Relaxed structures: CdZn2O3

In CdZn2O3, every Zn atom was replaced by Mg or Cu. Each began in the structure of CdZn2O3, and the atoms and the lattice relaxed within its symmetry.

CdMg2O3 (P3m1), relaxed in PBEsol (VASP):
{"group": "P3m1", "cell": {"a": 3.319, "c": 16.726}, "sites": [["Cd", "1b", "1/3", "2/3", 0.1508], ["Cd", "1c", "2/3", "1/3", 0.34], ["Mg", "1a", 0, 0, 0.5158], ["Mg", "1a", 0, 0, 0.9843], ["Mg", "1b", "1/3", "2/3", 0.6718], ["Mg", "1c", "2/3", "1/3", 0.828], ["O", "1a", 0, 0, 0.399], ["O", "1a", 0, 0, 0.8664], ["O", "1b", "1/3", "2/3", 0.0195], ["O", "1b", "1/3", "2/3", 0.554], ["O", "1c", "2/3", "1/3", 0.2101], ["O", "1c", "2/3", "1/3", 0.7103]]}
